Relaxed structures: Mg3Zn5O8

In Mg3Zn5O8, every Zn atom was replaced by Cu, Cd or Hg. Each began in the structure of Mg3Zn5O8, and the atoms and the lattice relaxed within its symmetry.

Mg3Cu5O8 (Pm), spin-polarized, relaxed in PBE (Quantum ESPRESSO):
{"group": "Pm", "cell": {"a": 7.554, "b": 3.276, "c": 7.693, "beta": 92.59}, "sites": [["Cu", "1a", 0.3253, 0, 0.6641], ["Cu", "1a", 0.8289, 0, 0.1637], ["Cu", "1a", 0.9243, 0, 0.5806], ["Cu", "1b", 0.1626, 0.5, 0.3271], ["Cu", "1b", 0.6605, 0.5, 0.831], ["Mg", "1a", 0.4171, 0, 0.0862], ["Mg", "1b", 0.0813, 0.5, 0.9137], ["Mg", "1b", 0.5866, 0.5, 0.422], ["O", "1a", 0.1504, 0, 0.472], ["O", "1a", 0.224, 0, 0.9048], ["O", "1a", 0.6533, 0, 0.9708], ["O", "1a", 0.7269, 0, 0.397], ["O", "1b", 0.4033, 0.5, 0.2282], ["O", "1b", 0.4691, 0.5, 0.6513], ["O", "1b", 0.8934, 0.5, 0.7182], ["O", "1b", 0.9717, 0.5, 0.1479]]}

Mg3Cd5O8 (Pm), relaxed in PBE (Quantum ESPRESSO):
{"group": "Pm", "cell": {"a": 8.312, "b": 3.491, "c": 8.328, "beta": 96.31}, "sites": [["Cd", "1a", 0.3364, 0, 0.6839], ["Cd", "1a", 0.8291, 0, 0.1694], ["Cd", "1a", 0.9097, 0, 0.5839], ["Cd", "1b", 0.1819, 0.5, 0.3278], ["Cd", "1b", 0.6716, 0.5, 0.832], ["Mg", "1a", 0.4157, 0, 0.0872], ["Mg", "1b", 0.0938, 0.5, 0.9251], ["Mg", "1b", 0.577, 0.5, 0.4066], ["O", "1a", 0.1397, 0, 0.4772], ["O", "1a", 0.2222, 0, 0.9161], ["O", "1a", 0.6151, 0, 0.9781], ["O", "1a", 0.699, 0, 0.3914], ["O", "1b", 0.4103, 0.5, 0.2116], ["O", "1b", 0.4823, 0.5, 0.6165], ["O", "1b", 0.9132, 0.5, 0.747], ["O", "1b", 0.9818, 0.5, 0.1247]]}

Mg3Cd5O8 (Pm), held on the lattice of Mg3Zn5O8, relaxed in PBE (Quantum ESPRESSO):
{"group": "Pm", "cell": {"a": 7.73, "b": 3.296, "c": 7.73, "beta": 94.45}, "sites": [["Cd", "1a", 0.3236, 0, 0.7175], ["Cd", "1a", 0.7851, 0, 0.172], ["Cd", "1a", 0.9354, 0, 0.5448], ["Cd", "1b", 0.1806, 0.5, 0.2967], ["Cd", "1b", 0.7005, 0.5, 0.8052], ["Mg", "1a", 0.4217, 0, 0.0879], ["Mg", "1b", 0.0814, 0.5, 0.9359], ["Mg", "1b", 0.561, 0.5, 0.4268], ["O", "1a", 0.1873, 0, 0.4648], ["O", "1a", 0.2038, 0, 0.9584], ["O", "1a", 0.6077, 0, 0.9461], ["O", "1a", 0.6849, 0, 0.4224], ["O", "1b", 0.4371, 0.5, 0.2072], ["O", "1b", 0.4677, 0.5, 0.6399], ["O", "1b", 0.9479, 0.5, 0.1311], ["O", "1b", 0.953, 0.5, 0.7222]]}
